Relaxed structures: In4Ga3AlN8

Biaxial strain was applied to In4Ga3AlN8 in the (001) plane. Positive strain is tensile. The atoms and the rest of the lattice relaxed, so that the only stress is the imposed one.

In4Ga3AlN8 (P-4), +1% biaxial strain in the (001) plane, relaxed in PBEsol (VASP):
{"group": "P-4", "cell": {"a": 4.776, "c": 9.296}, "sites": [["Al", "1b", 0, 0, 0.5], ["Ga", "1d", 0.5, 0.5, 0.5], ["Ga", "2g", 0, 0.5, 0.2668], ["In", "1a", 0, 0, 0], ["In", "1c", 0.5, 0.5, 0], ["In", "2g", 0, 0.5, 0.733], ["N", "4h", 0.2271, 0.2625, 0.3935], ["N", "4h", 0.2323, 0.7316, 0.1414]]}

In4Ga3AlN8 (P-4), +2% biaxial strain in the (001) plane, relaxed in PBEsol (VASP):
{"group": "P-4", "cell": {"a": 4.823, "c": 9.171}, "sites": [["Al", "1b", 0, 0, 0.5], ["Ga", "1d", 0.5, 0.5, 0.5], ["Ga", "2g", 0, 0.5, 0.2672], ["In", "1a", 0, 0, 0], ["In", "1c", 0.5, 0.5, 0], ["In", "2g", 0, 0.5, 0.7324], ["N", "4h", 0.2271, 0.2626, 0.3939], ["N", "4h", 0.2324, 0.7317, 0.1417]]}

In4Ga3AlN8 (P-4), +3% biaxial strain in the (001) plane, relaxed in PBEsol (VASP):
{"group": "P-4", "cell": {"a": 4.871, "c": 9.044}, "sites": [["Al", "1b", 0, 0, 0.5], ["Ga", "1d", 0.5, 0.5, 0.5], ["Ga", "2g", 0, 0.5, 0.2676], ["In", "1a", 0, 0, 0], ["In", "1c", 0.5, 0.5, 0], ["In", "2g", 0, 0.5, 0.7317], ["N", "4h", 0.2272, 0.2627, 0.3945], ["N", "4h", 0.2326, 0.7319, 0.1421]]}

In4Ga3AlN8 (P-4), +3% biaxial strain in the (001) plane, other dimensions held, relaxed in PBEsol (VASP):
{"group": "P-4", "cell": {"a": 4.871, "c": 9.416}, "sites": [["Al", "1b", 0, 0, 0.5], ["Ga", "1d", 0.5, 0.5, 0.5], ["Ga", "2g", 0, 0.5, 0.2664], ["In", "1a", 0, 0, 0], ["In", "1c", 0.5, 0.5, 0], ["In", "2g", 0, 0.5, 0.7333], ["N", "4h", 0.2272, 0.2621, 0.3931], ["N", "4h", 0.2325, 0.7318, 0.1412]]}
